Relaxed structures: NiSi

The amount of Al in NiSi was varied, by putting it in place of one Ni atom in cells of 32, 16 and 8 atoms. In each cell the atoms and the lattice relaxed.

Al substituting for Ni in NiSi (P213), 6.25% Al, relaxed in r2SCAN (VASP):
{"group": "R3", "cell": {"a": 12.678, "c": 7.863}, "sites": [["Al", "3a", 0, 0, 0.4026], ["Ni", "9b", 0.0498, 0.2018, 0.1996], ["Ni", "9b", 0.0507, 0.7006, 0.1967], ["Ni", "9b", 0.1356, 0.0174, 0.8674], ["Ni", "9b", 0.1567, 0.4555, 0.2024], ["Ni", "9b", 0.1679, 0.3367, 0.7313], ["Si", "3a", 0, 0, 0.086], ["Si", "9b", 0.0043, 0.5021, 0.0962], ["Si", "9b", 0.0182, 0.3822, 0.6347], ["Si", "9b", 0.0199, 0.8777, 0.6475], ["Si", "9b", 0.034, 0.815, 0.9658], ["Si", "9b", 0.1808, 0.7208, 0.9622]]}

Al substituting for Ni in NiSi (P213), 6.25% Al, relaxed in PBEsol (VASP):
{"group": "R3", "cell": {"a": 12.684, "c": 7.88}, "sites": [["Al", "3a", 0, 0, 0.402], ["Ni", "9b", 0.0503, 0.202, 0.1984], ["Ni", "9b", 0.051, 0.7002, 0.197], ["Ni", "9b", 0.1361, 0.0176, 0.8668], ["Ni", "9b", 0.156, 0.4544, 0.2028], ["Ni", "9b", 0.1678, 0.3364, 0.7321], ["Si", "3a", 0, 0, 0.0849], ["Si", "9b", 0.0047, 0.5022, 0.096], ["Si", "9b", 0.0182, 0.3823, 0.635], ["Si", "9b", 0.0203, 0.8787, 0.6475], ["Si", "9b", 0.0335, 0.8145, 0.9664], ["Si", "9b", 0.181, 0.7208, 0.9623]]}

Al substituting for Ni in NiSi (P213), 6.25% Al, relaxed in LDA (SIESTA):
{"group": "R3", "cell": {"a": 12.581, "c": 7.824}, "sites": [["Al", "3a", 0, 0, 0.4021], ["Ni", "9b", 0.0505, 0.202, 0.1979], ["Ni", "9b", 0.0511, 0.7002, 0.197], ["Ni", "9b", 0.1361, 0.0179, 0.8667], ["Ni", "9b", 0.1553, 0.4537, 0.2029], ["Ni", "9b", 0.1679, 0.3363, 0.7326], ["Si", "3a", 0, 0, 0.0854], ["Si", "9b", 0.0047, 0.5022, 0.096], ["Si", "9b", 0.0182, 0.3824, 0.6351], ["Si", "9b", 0.0204, 0.8791, 0.647], ["Si", "9b", 0.0334, 0.8144, 0.9663], ["Si", "9b", 0.1814, 0.7208, 0.9625]]}

Al substituting for Ni in NiSi (P213), 12.5% Al, relaxed in r2SCAN (VASP):
{"group": "R3", "cell": {"a": 6.615, "c": 14.997}, "sites": [["Al", "3a", 0, 0, 0.0727], ["Ni", "3a", 0, 0, 0.5723], ["Ni", "9b", 0.0418, 0.3718, 0.4726], ["Ni", "9b", 0.1358, 0.3895, 0.9782], ["Si", "3a", 0, 0, 0.4202], ["Si", "3a", 0, 0, 0.906], ["Si", "9b", 0.0012, 0.7743, 0.6949], ["Si", "9b", 0.0303, 0.6342, 0.8639]]}

Al substituting for Ni in NiSi (P213), 12.5% Al, relaxed in PBEsol (VASP):
{"group": "R3", "cell": {"a": 6.591, "c": 15.087}, "sites": [["Al", "3a", 0, 0, 0.0718], ["Ni", "3a", 0, 0, 0.5724], ["Ni", "9b", 0.0448, 0.3728, 0.4727], ["Ni", "9b", 0.1292, 0.3914, 0.9781], ["Si", "3a", 0, 0, 0.4206], ["Si", "3a", 0, 0, 0.9059], ["Si", "9b", 0.0066, 0.7748, 0.6943], ["Si", "9b", 0.0334, 0.736, 0.1981]]}

Al substituting for Ni in NiSi (P213), 12.5% Al, relaxed in LDA (SIESTA):
{"group": "R3", "cell": {"a": 6.531, "c": 15.0}, "sites": [["Al", "3a", 0, 0, 0.072], ["Ni", "3a", 0, 0, 0.5726], ["Ni", "9b", 0.0467, 0.3731, 0.4727], ["Ni", "9b", 0.1273, 0.3919, 0.978], ["Si", "3a", 0, 0, 0.4207], ["Si", "3a", 0, 0, 0.9064], ["Si", "9b", 0.0092, 0.7751, 0.6941], ["Si", "9b", 0.0336, 0.7376, 0.198]]}

Al substituting for Ni in NiSi (P213), 25% Al, relaxed in r2SCAN (VASP):
{"group": "R3", "cell": {"a": 6.087, "c": 9.264}, "sites": [["Al", "3a", 0, 0, 0.8306], ["Ni", "9b", 0.0956, 0.6875, 0.0616], ["Si", "3a", 0, 0, 0.1668], ["Si", "9b", 0.0285, 0.2631, 0.606]]}

Al substituting for Ni in NiSi (P213), 25% Al, relaxed in PBEsol (VASP):
{"group": "R3", "cell": {"a": 6.088, "c": 9.255}, "sites": [["Al", "3a", 0, 0, 0.8304], ["Ni", "9b", 0.0966, 0.6878, 0.0619], ["Si", "3a", 0, 0, 0.1641], ["Si", "9b", 0.0288, 0.2648, 0.6066]]}

Al substituting for Ni in NiSi (P213), 25% Al, relaxed in LDA (GPAW):
{"group": "R3", "cell": {"a": 6.025, "c": 9.264}, "sites": [["Al", "3a", 0, 0, 0.8275], ["Ni", "9b", 0.0965, 0.686, 0.0629], ["Si", "3a", 0, 0, 0.1632], ["Si", "9b", 0.0303, 0.2669, 0.6069]]}
